Crystal record: La2YLuPSbBi2 (Pm)

La2YLuPSbBi2 was derived from La4PSbBi2 (P2/m) by replacing 50% of the La by Y in an ordered pattern, then replacing 50% of the Y by Lu in an ordered pattern.

Method
We optimised the atoms and lattice with plane-wave r2SCAN, keeping the symmetry. For comparison we relaxed it with PBEsol and r2SCAN+SOC.

Computing times, on virtual CPUs of a shared AMD EPYC server
Method | k-points | One run
r2SCAN | 6×9×6 | 3.9 min on 1 CPU
PBEsol | 6×9×6 | 2.5 min on 1 CPU
r2SCAN+SOC | 6×9×6 | 2 min on 6 CPUs
HSE06 | 5×7×5 | 74 s on 8 CPUs
One run is the wall time to compute the 8-atom cell from scratch, at fixed geometry with those k-points, plus any analysis of its bands, orbitals and charges, which differs between methods.

The formation energy's elemental references include orthorhombic P. The density of states is a broadened average over interpolated bands, and can be 20% or more from the value at the Fermi level itself.

Structure
data_La2YLuPSbBi2
_symmetry_space_group_name_H-M 'Pm'
_symmetry_Int_Tables_number 6
_cell_length_a 7.731
_cell_length_b 4.416
_cell_length_c 7.754
_cell_angle_alpha 90
_cell_angle_beta 109.82
_cell_angle_gamma 90
loop_
_atom_site_label
_atom_site_fract_x
_atom_site_fract_y
_atom_site_fract_z
P1 0.4957 0 0.5043
Sb1 0.0034 0.5 0.5044
Lu1 0.2566 0 0.7358
Y1 0.7476 0 0.2592
La1 0.2662 0.5 0.2702
La2 0.7326 0.5 0.7315
Bi1 0.0022 0 0.9978
Bi2 0.4956 0.5 0.9968

Properties
Property | r2SCAN | PBEsol | r2SCAN+SOC
Formation energy (eV/atom) | −1.316 | −1.102 | −1.312
Volume per atom (Å³) | 31.12 | 29.76 | 30.96
Bulk modulus (GPa) | n/a | 63 | n/a
Density of states within 0.4 eV of E_F (states/eV per atom) | 0.15 | 0.24 | 0.19
Shear modulus (GPa) | n/a | 34 | n/a

It has no band gap in r2SCAN. It has none in HSE06 either.

Stability
At 0 K, r2SCAN finds no imaginary vibration at the zone centre.